Relaxed structures: Li

In pure Li, a fraction x of the Li atoms was replaced by Cu. Every composition used one cell of 4 atoms, and the atoms and the lattice relaxed.

Li3Cu (Pm-3m), relaxed in PBE (GPAW):
{"group": "Pm-3m", "cell": {"a": 3.951}, "sites": [["Cu", "1a", 0, 0, 0], ["Li", "3c", 0, 0.5, 0.5]]}

LiCu (P4/mmm), relaxed in PBEsol (VASP):
{"group": "P4/mmm", "cell": {"a": 2.512, "c": 3.908}, "sites": [["Cu", "1a", 0, 0, 0], ["Li", "1d", 0.5, 0.5, 0.5]]}

LiCu (P4/mmm), relaxed in PBE (GPAW):
{"group": "P4/mmm", "cell": {"a": 2.575, "c": 3.948}, "sites": [["Cu", "1a", 0, 0, 0], ["Li", "1d", 0.5, 0.5, 0.5]]}

LiCu (P4/mmm), relaxed in r2SCAN (VASP):
{"group": "P4/mmm", "cell": {"a": 2.521, "c": 3.955}, "sites": [["Cu", "1a", 0, 0, 0], ["Li", "1d", 0.5, 0.5, 0.5]]}

LiCu3 (Pm-3m), relaxed in PBEsol (VASP):
{"group": "Pm-3m", "cell": {"a": 3.577}, "sites": [["Cu", "3d", 0, 0, 0.5], ["Li", "1b", 0.5, 0.5, 0.5]]}

LiCu3 (Pm-3m), relaxed in PBE (GPAW):
{"group": "Pm-3m", "cell": {"a": 3.655}, "sites": [["Cu", "3d", 0, 0, 0.5], ["Li", "1b", 0.5, 0.5, 0.5]]}
